Relaxed structures: NaGeP

In NaGeP, every Na atom was replaced by Li or K. Each began in the structure of NaGeP, and the atoms and the lattice relaxed within its symmetry.

NaGeP (P3m1), relaxed in PBEsol (VASP):
{"group": "P3m1", "cell": {"a": 3.61, "c": 5.713}, "sites": [["Ge", "1b", "1/3", "2/3", 0.4253], ["Na", "1a", 0, 0, 0.0015], ["P", "1c", "2/3", "1/3", 0.6318]]}

NaGeP (P3m1), relaxed in LDA (Quantum ESPRESSO):
{"group": "P3m1", "cell": {"a": 3.577, "c": 5.596}, "sites": [["Ge", "1b", "1/3", "2/3", 0.4235], ["Na", "1a", 0, 0, 0.002], ["P", "1c", "2/3", "1/3", 0.6331]]}

NaGeP (P3m1), relaxed in r2SCAN-L (VASP):
{"group": "P3m1", "cell": {"a": 3.642, "c": 5.663}, "sites": [["Ge", "1b", "1/3", "2/3", 0.4252], ["Na", "1a", 0, 0, 0.9997], ["P", "1c", "2/3", "1/3", 0.6336]]}

NaGeP (P3m1), relaxed in MS2 (GPAW):
{"group": "P3m1", "cell": {"a": 3.615, "c": 5.728}, "sites": [["Ge", "1b", "1/3", "2/3", 0.4258], ["Na", "1a", 0, 0, 0.0018], ["P", "1c", "2/3", "1/3", 0.6309]]}

LiGeP (P3m1), relaxed in PBEsol (VASP):
{"group": "P3m1", "cell": {"a": 3.539, "c": 5.14}, "sites": [["Ge", "1b", "1/3", "2/3", 0.4163], ["Li", "1a", 0, 0, 0.9872], ["P", "1c", "2/3", "1/3", 0.6551]]}

LiGeP (P3m1), relaxed in r2SCAN-L (VASP):
{"group": "P3m1", "cell": {"a": 3.565, "c": 5.124}, "sites": [["Ge", "1b", "1/3", "2/3", 0.416], ["Li", "1a", 0, 0, 0.9882], ["P", "1c", "2/3", "1/3", 0.6544]]}

LiGeP (P3m1), relaxed in MS2 (GPAW):
{"group": "P3m1", "cell": {"a": 3.542, "c": 5.211}, "sites": [["Ge", "1b", "1/3", "2/3", 0.4177], ["Li", "1a", 0, 0, 0.9897], ["P", "1c", "2/3", "1/3", 0.6512]]}

LiGeP (P3m1), relaxed in LDA (SIESTA):
{"group": "P3m1", "cell": {"a": 3.536, "c": 5.054}, "sites": [["Ge", "1b", "1/3", "2/3", 0.4118], ["Li", "1a", 0, 0, 0.9902], ["P", "1c", "2/3", "1/3", 0.6567]]}

KGeP (P3m1), relaxed in PBEsol (VASP):
{"group": "P3m1", "cell": {"a": 3.727, "c": 6.174}, "sites": [["Ge", "1b", "1/3", "2/3", 0.4357], ["K", "1a", 0, 0, 0.0021], ["P", "1c", "2/3", "1/3", 0.6208]]}

KGeP (P3m1), relaxed in LDA (Quantum ESPRESSO):
{"group": "P3m1", "cell": {"a": 3.693, "c": 6.03}, "sites": [["Ge", "1b", "1/3", "2/3", 0.4339], ["K", "1a", 0, 0, 0.0028], ["P", "1c", "2/3", "1/3", 0.6219]]}

KGeP (P3m1), relaxed in r2SCAN-L (VASP):
{"group": "P3m1", "cell": {"a": 3.758, "c": 6.185}, "sites": [["Ge", "1b", "1/3", "2/3", 0.436], ["K", "1a", 0, 0, 0.0021], ["P", "1c", "2/3", "1/3", 0.6206]]}

KGeP (P3m1), relaxed in MS2 (GPAW):
{"group": "P3m1", "cell": {"a": 3.73, "c": 6.26}, "sites": [["Ge", "1b", "1/3", "2/3", 0.4368], ["K", "1a", 0, 0, 0.0029], ["P", "1c", "2/3", "1/3", 0.6188]]}
